Relaxed structures: TlAsTe2

One point defect at a time was put into TlAsTe2: Te vacancy (site 2 of 2); Te-on-Tl antisite; Cu interstitial. The perfect cell has 28 atoms. Its lattice was held, and the atoms relaxed.

TlAsTe2 (R3m), relaxed in r2SCAN:
{"group": "R3m", "cell": {"a": 4.207, "c": 24.475}, "sites": [["As", "3a", 0, 0, 0.8299], ["Te", "3a", 0, 0, 0.2274], ["Te", "3a", 0, 0, 0.4285], ["Tl", "3a", 0, 0, 0.0011]]}

A neutral Te vacancy (site 2 of 2) in TlAsTe2 (R3m), 28-atom cell, relaxed in r2SCAN:
{"group": "R3", "cell": {"a": 11.132, "c": 24.475}, "sites": [["As", "3a", 0, 0, 0.3027], ["As", "9b", 0.0349, 0.7783, 0.9831], ["As", "9b", 0.135, 0.4292, 0.3139], ["Te", "3a", 0, 0, 0.7076], ["Te", "9b", 0.0491, 0.8041, 0.3805], ["Te", "9b", 0.0494, 0.8091, 0.5794], ["Te", "9b", 0.1387, 0.4174, 0.7157], ["Te", "9b", 0.1499, 0.4315, 0.9112], ["Tl", "3a", 0, 0, 0.1446], ["Tl", "9b", 0.053, 0.8297, 0.8114], ["Tl", "9b", 0.1459, 0.4275, 0.1463]]}

A neutral Te vacancy (site 2 of 2) in TlAsTe2 (R3m), 28-atom cell, relaxed in PBEsol:
{"group": "R3", "cell": {"a": 10.979, "c": 23.831}, "sites": [["As", "3a", 0, 0, 0.7372], ["As", "9b", 0.043, 0.7911, 0.4117], ["As", "9b", 0.1388, 0.4295, 0.74], ["Te", "3a", 0, 0, 0.1372], ["Te", "9b", 0.0457, 0.8061, 0.0055], ["Te", "9b", 0.0477, 0.8014, 0.8102], ["Te", "9b", 0.1399, 0.4208, 0.1444], ["Te", "9b", 0.1489, 0.4323, 0.3395], ["Tl", "3a", 0, 0, 0.5719], ["Tl", "9b", 0.054, 0.8336, 0.242], ["Tl", "9b", 0.1429, 0.4305, 0.5749]]}

A neutral Te-on-Tl antisite in TlAsTe2 (R3m), 28-atom cell, relaxed in r2SCAN:
28
Lattice="-2.1037 -6.0727 8.1582 6.311 1.2145 8.1582 -4.2073 4.8582 8.1582" pbc="T T T"
Te 0.001 -0.005 5.601
Tl -2.11 1.212 8.084
Tl 2.197 1.257 8.09
Tl 0.057 -2.43 8.191
Te -2.063 -3.766 10.318
Te 0.014 -0.007 10.529
Te -2.037 3.647 10.468
Te 2.103 3.642 10.512
Te 4.189 -0.108 10.57
Te -4.202 0.011 10.552
As -0.03 2.527 12.027
As 0.075 -4.99 12.087
As -4.392 2.429 12.117
As 2.017 -1.296 12.23
As -2.063 -0.965 12.236
As 4.175 2.407 12.318
Te -0.011 4.815 13.741
Te -4.204 -2.479 13.768
Te -0.023 -2.475 13.786
Te 4.245 -2.469 13.807
Te -2.053 1.19 13.772
Te 2.159 1.228 13.77
Tl -2.113 -1.19 16.333
Tl 2.026 -1.235 16.26
Tl 0.056 2.405 16.356
Te 3.546 -4.351 16.465
Te -2.074 1.208 18.703
As 0.072 -0.056 20.352

A neutral Te-on-Tl antisite in TlAsTe2 (R3m), 28-atom cell, relaxed in PBEsol:
28
Lattice="-2.0749 -5.9897 7.9437 6.2247 1.1979 7.9437 -4.1498 4.7918 7.9437" pbc="T T T"
Te 0.023 -0.02 5.498
Tl 0.048 -2.396 7.922
Tl -2.076 1.205 7.896
Tl 2.127 1.219 7.907
Te -2.036 -3.702 10.116
Te -4.15 0.008 10.223
Te 0.008 0.001 10.238
Te -2.043 3.603 10.171
Te 4.147 -0.08 10.277
As -0.001 2.407 11.717
As 0.057 -4.856 11.82
As -4.179 2.408 11.797
As 2.031 -1.231 11.904
As -2.117 -1.089 11.903
As 4.143 2.377 11.912
Te -4.138 -2.409 13.448
Te -2.042 1.16 13.435
Te 2.096 1.208 13.434
Te -0.065 -2.45 13.472
Te 4.201 -2.401 13.457
Te 0.04 4.788 13.484
Tl 2.024 -1.238 15.818
Te 3.44 -4.336 15.934
Tl -2.089 -1.193 15.884
Tl 0.035 2.375 15.869
Te 0.016 -2.386 18.165
Te -2.051 1.201 18.184
As 0.041 -0.007 19.815

A neutral Cu interstitial in TlAsTe2 (R3m), 28-atom cell, relaxed in r2SCAN:
{"group": "R3", "cell": {"a": 11.132, "c": 24.475}, "sites": [["As", "3a", 0, 0, 0.4798], ["As", "9b", 0.0601, 0.8204, 0.1161], ["As", "9b", 0.1462, 0.4377, 0.4449], ["Cu", "3a", 0, 0, 0.3832], ["Te", "3a", 0, 0, 0.0527], ["Te", "3a", 0, 0, 0.847], ["Te", "9b", 0.0465, 0.809, 0.7162], ["Te", "9b", 0.0485, 0.801, 0.5199], ["Te", "9b", 0.1315, 0.4139, 0.0451], ["Te", "9b", 0.1418, 0.4257, 0.8491], ["Tl", "3a", 0, 0, 0.2673], ["Tl", "9b", 0.0498, 0.8194, 0.9497], ["Tl", "9b", 0.1407, 0.4284, 0.2795]]}

A neutral Cu interstitial in TlAsTe2 (R3m), 28-atom cell, relaxed in PBEsol:
{"group": "R3", "cell": {"a": 10.979, "c": 23.831}, "sites": [["As", "3a", 0, 0, 0.3478], ["As", "9b", 0.0532, 0.815, 0.9883], ["As", "9b", 0.1473, 0.4336, 0.3185], ["Cu", "3a", 0, 0, 0.2493], ["Te", "3a", 0, 0, 0.7212], ["Te", "3a", 0, 0, 0.9231], ["Te", "9b", 0.048, 0.8082, 0.5867], ["Te", "9b", 0.0509, 0.8012, 0.3922], ["Te", "9b", 0.1306, 0.4127, 0.9168], ["Te", "9b", 0.1396, 0.4242, 0.7225], ["Tl", "3a", 0, 0, 0.1372], ["Tl", "9b", 0.0494, 0.8197, 0.8215], ["Tl", "9b", 0.142, 0.4288, 0.1529]]}
